Tetragonal Ba2ZnAg3Sn4 from first principles

This crystal was built from Ba2MgAg3Sn4 (P-4m2) by replacing Mg by Zn.

How was it computed?
VASP relaxed the cell in r2SCAN, with PBE PAW potentials (Zn, Ag, Sn_d, Ba_sv_GW), a 520 eV cutoff, Gaussian smearing of 0.1 eV. A copy was also relaxed with PBEsol (Quantum ESPRESSO), the machine-learned potential PET-OMat-S and BEEF-vdW (VASP).

Computing times, on virtual CPUs of a shared Intel Xeon server
Method | k-points | One run
r2SCAN (VASP) | 7×7×3 | not given
r2SCAN (GPAW) | 7×7×3 | 8.9 min on 8 CPUs
PBEsol (Quantum ESPRESSO) | 7×7×3 | not given
BEEF-vdW (VASP) | 7×7×3 | not given
LAK (VASP) | 7×7×3 | not given
PET-OMat-S | n/a | under 1 s on 1 CPU
One run is the wall time to compute the 10-atom cell from scratch, at fixed geometry with those k-points, plus any analysis of its bands, orbitals and charges, which differs between methods.

BEEF-vdW is a GGA with nonlocal correlation for dispersion forces, fitted with surface chemistry in mind. The density of states is a broadened average over interpolated bands, and can be 20% or more from the value at the Fermi level itself.

Where are the atoms?
The crystal is tetragonal, P-4m2 (No. 115), with a = 4.754 Å, c = 11.751 Å. Its sites are Zn 1a (0, 0, 0); Ag 1b (1/2, 1/2, 0), 2g (1/2, 0, 0.3624); Sn 1c (1/2, 1/2, 1/2), 1d (0, 0, 1/2), 2g (1/2, 0, 0.1254); Ba 2g (0, 1/2, 0.2425).

What does the calculation predict?
Property | r2SCAN | PBEsol | PET-OMat-S | BEEF-vdW
Formation energy (eV/atom) | −0.426 | −0.440 | −0.414 | −0.383
Volume per atom (Å³) | 26.56 | 25.47 | 27.29 | 28.05
Bulk modulus (GPa) | n/a | n/a | 47 | n/a
Density of states at E_F (states/eV per atom) | 0.43 | 0.44 | n/a | 0.47

It has no band gap in r2SCAN.

What is known of its stability?
At 0 K, PET-OMat-S finds no imaginary vibration in a supercell of 40 atoms.